Relaxed structures: Ge2SiC

In Ge2SiC, every Ge atom was replaced by Sn or Pb. Each began in the structure of Ge2SiC, and the atoms and the lattice relaxed within its symmetry.

Ge2SiC (Cm), relaxed in r2SCAN (VASP):
{"group": "Cm", "cell": {"a": 14.896, "b": 3.153, "c": 6.08, "beta": 101.47}, "sites": [["C", "2a", 0.1645, 0, 0.4607], ["C", "2a", 0.2946, 0.5, 0.2283], ["Ge", "2a", 0.1537, 0, 0.7611], ["Ge", "2a", 0.2997, 0, 0.0374], ["Ge", "2a", 0.4139, 0, 0.7898], ["Ge", "2a", 0.419, 0.5, 0.4374], ["Si", "2a", 0.074, 0.5, 0.9608], ["Si", "2a", 0.1806, 0.5, 0.3246]]}

Ge2SiC (Cm), relaxed in LDA (CP2K):
{"group": "Cm", "cell": {"a": 14.573, "b": 3.111, "c": 6.017, "beta": 101.32}, "sites": [["C", "2a", 0.1656, 0, 0.4659], ["C", "2a", 0.296, 0.5, 0.2253], ["Ge", "2a", 0.152, 0, 0.7638], ["Ge", "2a", 0.2993, 0, 0.035], ["Ge", "2a", 0.4117, 0, 0.7827], ["Ge", "2a", 0.4218, 0.5, 0.4322], ["Si", "2a", 0.0715, 0.5, 0.9669], ["Si", "2a", 0.1821, 0.5, 0.3281]]}

Sn2SiC (Cm), unstable to distortion according to a learned potential, relaxed in r2SCAN (VASP):
{"group": "Cm", "cell": {"a": 16.642, "b": 3.324, "c": 6.578, "beta": 104.16}, "sites": [["C", "2a", 0.2105, 0, 0.7565], ["C", "2a", 0.3303, 0.5, 0.5702], ["Si", "2a", 0.3105, 0, 0.6766], ["Si", "2a", 0.4166, 0, 0.0245], ["Sn", "2a", 0.0777, 0.5, 0.1687], ["Sn", "2a", 0.0815, 0, 0.5585], ["Sn", "2a", 0.2098, 0.5, 0.9643], ["Sn", "2a", 0.3631, 0.5, 0.2807]]}

Sn2SiC (Cm), unstable to distortion according to a learned potential, relaxed in PBEsol (VASP):
{"group": "Cm", "cell": {"a": 16.633, "b": 3.285, "c": 6.531, "beta": 106.87}, "sites": [["C", "2a", 0.2064, 0, 0.7611], ["C", "2a", 0.3222, 0.5, 0.5631], ["Si", "2a", 0.3008, 0, 0.6652], ["Si", "2a", 0.4119, 0, 0.0215], ["Sn", "2a", 0.0767, 0.5, 0.1467], ["Sn", "2a", 0.0798, 0, 0.5401], ["Sn", "2a", 0.2184, 0.5, 0.9814], ["Sn", "2a", 0.3838, 0.5, 0.3208]]}

Sn2SiC (Cm), unstable to distortion according to a learned potential, relaxed in LDA (CP2K):
{"group": "Cm", "cell": {"a": 16.298, "b": 3.275, "c": 6.465, "beta": 105.93}, "sites": [["C", "2a", 0.2075, 0, 0.764], ["C", "2a", 0.324, 0.5, 0.5625], ["Si", "2a", 0.3036, 0, 0.6672], ["Si", "2a", 0.4169, 0, 0.0192], ["Sn", "2a", 0.0787, 0, 0.5486], ["Sn", "2a", 0.081, 0.5, 0.1668], ["Sn", "2a", 0.2142, 0.5, 0.9747], ["Sn", "2a", 0.3742, 0.5, 0.2971]]}

Pb2SiC (Cm), unstable to distortion according to a learned potential, relaxed in r2SCAN (VASP):
{"group": "Cm", "cell": {"a": 19.803, "b": 3.337, "c": 5.438, "beta": 104.0}, "sites": [["C", "2a", 0.2211, 0, 0.8319], ["C", "2a", 0.301, 0.5, 0.5075], ["Pb", "2a", 0.0364, 0.5, 0.924], ["Pb", "2a", 0.1166, 0, 0.5183], ["Pb", "2a", 0.2145, 0.5, 0.1125], ["Pb", "2a", 0.4139, 0.5, 0.4318], ["Si", "2a", 0.2943, 0, 0.6761], ["Si", "2a", 0.4021, 0, 0.9979]]}

Pb2SiC (Cm), unstable to distortion according to a learned potential, relaxed in PBEsol (VASP):
{"group": "Cm", "cell": {"a": 19.629, "b": 3.331, "c": 5.337, "beta": 103.67}, "sites": [["C", "2a", 0.2192, 0, 0.8304], ["C", "2a", 0.3004, 0.5, 0.5034], ["Pb", "2a", 0.0396, 0.5, 0.9327], ["Pb", "2a", 0.114, 0, 0.5133], ["Pb", "2a", 0.2145, 0.5, 0.1126], ["Pb", "2a", 0.4159, 0.5, 0.4406], ["Si", "2a", 0.2933, 0, 0.6729], ["Si", "2a", 0.4032, 0, 0.9941]]}

Pb2SiC (Cm), unstable to distortion according to a learned potential, relaxed in LDA (CP2K):
{"group": "Cm", "cell": {"a": 18.984, "b": 3.311, "c": 5.283, "beta": 103.8}, "sites": [["C", "2a", 0.219, 0, 0.8329], ["C", "2a", 0.2986, 0.5, 0.4945], ["Pb", "2a", 0.0439, 0.5, 0.9522], ["Pb", "2a", 0.109, 0, 0.5254], ["Pb", "2a", 0.2162, 0.5, 0.1033], ["Pb", "2a", 0.4162, 0.5, 0.4289], ["Si", "2a", 0.2931, 0, 0.667], ["Si", "2a", 0.4041, 0, 0.9959]]}

Sn2SiC (Cm), held on the lattice of Ge2SiC, relaxed in r2SCAN (VASP):
{"group": "Cm", "cell": {"a": 14.871, "b": 3.152, "c": 6.077, "beta": 101.15}, "sites": [["C", "2a", 0.2115, 0, 0.5261], ["C", "2a", 0.3096, 0.5, 0.2421], ["Si", "2a", 0.0617, 0.5, 0.0893], ["Si", "2a", 0.2067, 0.5, 0.3718], ["Sn", "2a", 0.1032, 0, 0.7356], ["Sn", "2a", 0.2764, 0, 0.0162], ["Sn", "2a", 0.3712, 0, 0.6814], ["Sn", "2a", 0.4597, 0.5, 0.3375]]}

Sn2SiC (Cm), held on the lattice of Ge2SiC, relaxed in PBEsol (VASP):
{"group": "Cm", "cell": {"a": 14.771, "b": 3.137, "c": 6.083, "beta": 101.44}, "sites": [["C", "2a", 0.2108, 0, 0.5416], ["C", "2a", 0.3107, 0.5, 0.2507], ["Si", "2a", 0.0691, 0.5, 0.0836], ["Si", "2a", 0.2089, 0.5, 0.3853], ["Sn", "2a", 0.0941, 0, 0.7244], ["Sn", "2a", 0.2714, 0, 0.0178], ["Sn", "2a", 0.3743, 0, 0.6866], ["Sn", "2a", 0.4607, 0.5, 0.31]]}

Sn2SiC (Cm), held on the lattice of Ge2SiC, relaxed in LDA (CP2K):
{"group": "Cm", "cell": {"a": 14.596, "b": 3.112, "c": 6.021, "beta": 101.65}, "sites": [["C", "2a", 0.2117, 0, 0.5257], ["C", "2a", 0.3091, 0.5, 0.2375], ["Si", "2a", 0.0589, 0.5, 0.0872], ["Si", "2a", 0.2069, 0.5, 0.371], ["Sn", "2a", 0.1039, 0, 0.7338], ["Sn", "2a", 0.2769, 0, 0.0155], ["Sn", "2a", 0.3734, 0, 0.69], ["Sn", "2a", 0.4592, 0.5, 0.3393]]}
